Relaxed structures: Cu2C3S3

In Cu2C3S3, one C atom in 12 (site 3 of 3) was replaced by B, Si or Ge. All runs used one cell of 32 atoms, in which the atoms and the lattice relaxed.

Cu2C3S3 (P-1), relaxed in HSE06:
{"group": "P-1", "cell": {"a": 4.049, "b": 8.217, "c": 8.354, "alpha": 63.35, "beta": 82.3, "gamma": 82.4}, "sites": [["C", "2i", 0.3102, 0.5929, 0.0904], ["C", "2i", 0.3784, 0.6816, 0.9046], ["C", "2i", 0.4361, 0.4123, 0.185], ["Cu", "1a", 0, 0, 0], ["Cu", "1f", 0.5, 0, 0.5], ["Cu", "2i", 0.1948, 0.6397, 0.4744], ["S", "2i", 0.0461, 0.7062, 0.1979], ["S", "2i", 0.2301, 0.9096, 0.7859], ["S", "2i", 0.3681, 0.3022, 0.4206]]}

B substituting for C (site 3 of 3) in Cu2C3S3 (P-1), 1 in 12, relaxed in r2SCAN:
32
Lattice="7.6935 0.1071 -0.2178 -0.8711 -8.2888 0.047 3.0799 -3.5748 -7.4901" pbc="T T T"
C 7.84 -6.555 -6.961
C 8.798 -8.8 -6.94
C 3.959 -6.51 -6.864
C 4.958 -8.903 -6.816
C 8.21 -7.716 -6.274
S 7.044 -5.229 -6.154
S 9.196 -10.266 -6.079
B 4.339 -7.741 -6.076
S 3.153 -5.195 -6.098
S 5.34 -10.362 -5.97
S 7.985 -7.818 -4.532
S 4.104 -7.849 -4.28
Cu 7.697 -4.915 -4.027
Cu 3.801 -4.998 -3.948
Cu 1.551 -1.802 -3.771
Cu 5.387 -1.761 -3.847
Cu 6.021 -6.869 -3.716
Cu 2.096 -6.964 -3.486
S 5.689 -3.936 -3.281
S 1.872 -3.973 -3.126
S 0.707 -1.469 -1.657
S 4.545 -1.45 -1.722
S 6.793 -6.429 -1.648
S 2.964 -6.495 -1.505
C 5.545 -3.99 -1.526
C 1.717 -4.025 -1.383
C 4.973 -2.901 -0.854
C 5.948 -5.137 -0.832
C 2.113 -5.2 -0.683
C 1.129 -2.906 -0.738
Cu 3.018 -8.235 -0.069
Cu -0.828 -8.237 -0.003

B substituting for C (site 3 of 3) in Cu2C3S3 (P-1), 1 in 12, relaxed in PBEsol:
32
Lattice="7.532 0.1374 -0.2203 -0.8858 -8.2883 0.0367 3.0049 -3.5703 -7.4418" pbc="T T T"
C 8.595 -8.775 -6.9
C 7.639 -6.525 -6.92
C 4.843 -8.887 -6.771
C 3.848 -6.492 -6.815
C 8.003 -7.689 -6.234
S 6.851 -5.2 -6.113
S 8.993 -10.236 -6.042
B 4.224 -7.725 -6.032
S 3.044 -5.18 -6.048
S 5.228 -10.342 -5.93
S 7.767 -7.796 -4.5
S 3.965 -7.848 -4.243
Cu 7.535 -4.944 -3.994
Cu 9.041 -1.664 -3.969
Cu 3.717 -5.041 -3.905
Cu 5.269 -1.751 -3.828
Cu 5.833 -6.801 -3.712
Cu 1.996 -6.906 -3.479
S 5.561 -3.917 -3.284
S 1.823 -3.961 -3.125
S 6.661 -6.404 -1.661
S 0.658 -1.464 -1.657
S 4.415 -1.432 -1.73
S 2.909 -6.481 -1.516
C 5.417 -3.968 -1.535
C 1.671 -4.014 -1.387
C 4.845 -2.876 -0.863
C 5.818 -5.116 -0.842
C 2.066 -5.189 -0.691
C 1.087 -2.894 -0.74
Cu 2.928 -8.217 -0.085
Cu -0.837 -8.235 -0.013

B substituting for C (site 3 of 3) in Cu2C3S3 (P-1), 1 in 12, relaxed in HSE06:
32
Lattice="7.9969 0.1411 -0.145 -0.9421 -8.2582 0.0443 3.1141 -3.5413 -7.4946" pbc="T T T"
C 9.042 -8.711 -6.89
C 4.03 -6.452 -6.854
C 8.072 -6.485 -6.913
C 5.037 -8.85 -6.814
C 8.464 -7.631 -6.221
B 4.435 -7.68 -6.055
S 3.2 -5.162 -6.092
S 7.244 -5.174 -6.116
S 5.41 -10.304 -5.979
S 9.464 -10.167 -6.028
S 8.259 -7.72 -4.48
S 4.244 -7.769 -4.259
Cu 7.925 -4.759 -3.983
Cu 3.893 -4.938 -3.921
Cu 5.564 -1.728 -3.811
Cu 0.638 -10.034 -3.723
Cu 6.22 -6.845 -3.674
Cu 2.13 -7.008 -3.468
S 5.835 -3.91 -3.225
S 1.878 -3.96 -3.102
S 4.708 -1.427 -1.665
S 6.998 -6.37 -1.588
S 0.713 -1.462 -1.636
S 3.021 -6.456 -1.491
C 5.711 -3.959 -1.473
C 1.734 -4.007 -1.368
C 6.133 -5.091 -0.777
C 5.149 -2.873 -0.799
C 2.148 -5.178 -0.67
C 1.153 -2.889 -0.718
Cu 4.041 0.066 -0.086
Cu -0.901 -8.203 -0.004

Si substituting for C (site 3 of 3) in Cu2C3S3 (P-1), 1 in 12, relaxed in r2SCAN:
32
Lattice="8.0434 -0.3666 0.1094 -0.4016 -7.9409 0.0466 3.1207 -3.6119 -7.4662" pbc="T T T"
Cu 7.019 -3.884 -7.311
C 4.39 -6.298 -6.847
C 9.436 -9.03 -6.714
C 8.304 -6.876 -6.665
C 5.748 -8.806 -6.636
S 3.447 -5.064 -6.146
C 8.818 -7.993 -6.005
S 10.03 -10.449 -5.88
S 7.305 -5.707 -5.784
S 6.137 -10.218 -5.728
Si 5.414 -7.281 -5.734
S 8.725 -8.139 -4.25
Cu 4.102 -4.686 -4.027
S 4.522 -7.655 -3.897
Cu 9.643 -2.344 -3.762
Cu 7.973 -5.254 -3.585
Cu 5.196 -9.866 -3.535
Cu 6.697 -7.493 -3.445
Cu 2.21 -6.432 -3.439
S 2.043 -4.123 -3.074
S 6.031 -4.073 -3.068
S 0.715 -1.619 -1.783
S 7.381 -6.511 -1.51
S 2.955 -6.641 -1.366
S 4.764 -1.703 -1.418
C 5.908 -4.188 -1.305
C 2.003 -4.039 -1.3
C 1.381 -2.879 -0.751
C 6.426 -5.31 -0.647
C 2.495 -5.168 -0.551
C 5.306 -3.139 -0.59
Cu 7.718 -8.208 -0.099

Si substituting for C (site 3 of 3) in Cu2C3S3 (P-1), 1 in 12, relaxed in PBEsol:
32
Lattice="7.8778 -0.3683 0.1079 -0.3905 -7.9136 0.0554 3.0588 -3.5921 -7.4164" pbc="T T T"
Cu 6.884 -3.861 -7.247
C 4.295 -6.261 -6.79
C 9.233 -9.009 -6.663
C 5.644 -8.771 -6.568
C 8.143 -6.83 -6.609
S 3.351 -5.027 -6.1
C 8.629 -7.963 -5.95
S 9.799 -10.439 -5.843
S 6.021 -10.18 -5.662
Si 5.317 -7.238 -5.662
S 7.172 -5.645 -5.73
S 8.527 -8.113 -4.2
Cu 4.039 -4.639 -4.015
S 4.33 -7.669 -3.868
Cu 9.444 -2.345 -3.744
Cu 7.835 -5.287 -3.552
Cu 5.078 -9.838 -3.51
Cu 6.495 -7.466 -3.417
Cu 2.223 -6.411 -3.438
S 2.019 -4.105 -3.058
S 5.944 -4.048 -3.056
S 8.576 -1.972 -1.671
S 7.243 -6.499 -1.513
S 4.698 -1.668 -1.406
S 2.908 -6.627 -1.344
C 5.798 -4.168 -1.302
C 1.977 -4.025 -1.289
C 1.359 -2.861 -0.745
C 6.295 -5.301 -0.646
C 5.212 -3.111 -0.585
C 2.456 -5.152 -0.537
Cu 7.549 -8.194 -0.114

Ge substituting for C (site 3 of 3) in Cu2C3S3 (P-1), 1 in 12, relaxed in r2SCAN:
32
Lattice="7.9201 -0.1019 -0.1047 -0.6744 -8.2028 0.0963 3.155 -3.5758 -7.5237" pbc="T T T"
Cu 7.134 -3.693 -7.544
C 9.167 -8.943 -6.891
C 8.187 -6.711 -6.869
C 4.217 -6.313 -6.911
C 5.474 -8.964 -6.734
C 8.594 -7.867 -6.196
S 3.272 -5.079 -6.217
S 7.354 -5.401 -6.051
S 9.657 -10.393 -6.038
S 5.818 -10.4 -5.865
Ge 5.157 -7.424 -5.757
S 8.429 -7.993 -4.44
Cu 3.906 -4.643 -4.109
Cu 9.506 -1.997 -3.98
S 4.199 -7.919 -3.88
Cu 7.844 -5.104 -3.857
Cu 5.523 -1.902 -3.753
Cu 6.362 -7.246 -3.647
Cu 2.104 -6.579 -3.461
S 5.865 -4.05 -3.208
S 1.926 -4.129 -3.085
S 0.711 -1.58 -1.782
S 7.102 -6.51 -1.618
S 4.733 -1.598 -1.58
S 2.963 -6.634 -1.434
C 5.73 -4.134 -1.44
C 1.867 -4.082 -1.306
C 6.181 -5.273 -0.765
C 5.182 -3.052 -0.738
C 1.267 -2.911 -0.75
C 2.32 -5.246 -0.587
Cu 7.254 -8.216 -0.221

Ge substituting for C (site 3 of 3) in Cu2C3S3 (P-1), 1 in 12, relaxed in PBEsol:
32
Lattice="7.8229 -0.2267 0.0072 -0.5341 -8.0715 0.0719 3.0672 -3.5869 -7.4509" pbc="T T T"
Cu 6.981 -3.764 -7.388
C 9.086 -8.984 -6.757
C 4.185 -6.27 -6.829
C 8.097 -6.755 -6.717
C 5.508 -8.894 -6.636
C 8.516 -7.912 -6.05
S 3.233 -5.047 -6.137
S 9.594 -10.43 -5.924
S 7.233 -5.478 -5.88
S 5.865 -10.311 -5.753
Ge 5.205 -7.325 -5.671
S 8.378 -8.049 -4.298
Cu 3.906 -4.613 -4.054
S 4.152 -7.875 -3.835
Cu 9.366 -2.158 -3.848
Cu 7.754 -5.255 -3.676
Cu 5.439 -1.942 -3.666
Cu 6.318 -7.375 -3.493
Cu 2.151 -6.489 -3.456
S 1.929 -4.112 -3.063
S 5.841 -4.065 -3.132
S 8.508 -1.813 -1.772
S 7.105 -6.51 -1.564
S 4.708 -1.62 -1.493
S 2.937 -6.622 -1.402
C 5.703 -4.156 -1.372
C 1.897 -4.052 -1.291
C 6.166 -5.295 -0.705
C 5.161 -3.075 -0.661
C 1.292 -2.879 -0.741
C 2.37 -5.201 -0.567
Cu 7.29 -8.216 -0.175
